Computed properties of Ti2GeO (R3m)

Ti2GeO was modelled from Ti2CO (R3m) by replacing C by Ge.

Method
Structure relaxed by r2SCAN in our DFT code. Also run on that structure: RPA@r2SCAN (VASP). Relaxed separately: the hybrid HSE06 (our DFT code) and PBEsol (our DFT code).

Computing times, on virtual CPUs of a shared AMD EPYC server
Method | k-points | One run
r2SCAN (our DFT code) | 14×14×14 | 78 s on 1 CPU
r2SCAN (VASP) | 14×14×14 | not given
PBEsol (our DFT code) | 14×14×14 | 40 s on 1 CPU
r2SCAN+D3(BJ) (our DFT code) | 14×14×14 | 36 s on 1 CPU
HSE06 (our DFT code) | 11×11×11 | 38 s on 6 CPUs
HSE12 (our DFT code) | 11×11×11 | 44 s on 6 CPUs
RPA@r2SCAN (VASP) | n/a | not given
PBEsol+DMFT (w2dynamics) | 16×16×16 | not given
One run is the wall time to compute the 4-atom cell from scratch, at fixed geometry with those k-points, plus any analysis of its bands, orbitals and charges, which differs between methods. The RPA's time for a cell covers about twenty starts of its program, on the primitive cell and several k-meshes, which count as one run. DMFT's k-points and times are for primitive cells, which can have fewer atoms, and one run covers its bands and all the iterations of its loop.

The cell's proportions changed by 40% as it relaxed. The RPA's numerical error is about 5 meV per atom in a crystal with a clear gap and 15 in one without, or at times three times that, so it doesn't resolve smaller differences. The Fermi velocity is from interpolated bands, which at times puts it 10 to 20% too low. HSE06 tends to make a metal's bands too wide and its moments too large, so a GGA is often nearer to measurement. The density of states is a broadened average over interpolated bands, and can be 20% or more from the value at the Fermi level itself.

Structure
The crystal is trigonal (R3m). Its primitive cell in fractional coordinates:
a, b, c = 2.869, 2.869, 7.328 Å; α, β, γ = 101.29°, 101.29°, 60°
Ge 0.4084 0.4084 0.2252
O 0.2414 0.2414 0.7242
Ti 0.9729 0.9729 0.9186
Ti 0.8426 0.8426 0.5279

Properties
Property | r2SCAN | HSE06 | PBEsol | RPA@r2SCAN
Formation energy (eV/atom) | −1.447 | −1.374 | −1.458 | −1.400
Volume per atom (Å³) | 12.72 | 12.57 | 12.46 | n/a
Bulk modulus (GPa) | n/a | 176 | 172 | n/a
Density of states at E_F (states/eV per atom) | 0.56 | 0.42 | 0.62 | n/a
Shear modulus (GPa) | n/a | n/a | 38 | n/a
Highest phonon at Γ (cm⁻¹) | 477 | 493 | 488 | n/a
Mean Fermi velocity (10⁵ m/s) | 2.8 | 3.5 | 2.7 | n/a

It has no band gap in r2SCAN, and the states at the Fermi level are mainly Ti d. It has none in HSE06 or HSE12 either. The machine-learned potential MACE-MPA-0 disagrees on the highest TO phonon at Γ, giving 341 cm⁻¹. Dynamical mean-field theory (PBEsol+DMFT in w2dynamics; U = 4.6 eV and J = 0.57 eV on Ti d; a static U of 8 eV on O p) describes the paramagnet at 600 K. Such results depend on U and J, and some true Mott insulators stay metals. The paramagnet is a Fermi liquid. It has a mass enhancement of 1.3 and no large unscreened d moment.

Stability
At 0 K, r2SCAN finds no imaginary vibration at the zone centre.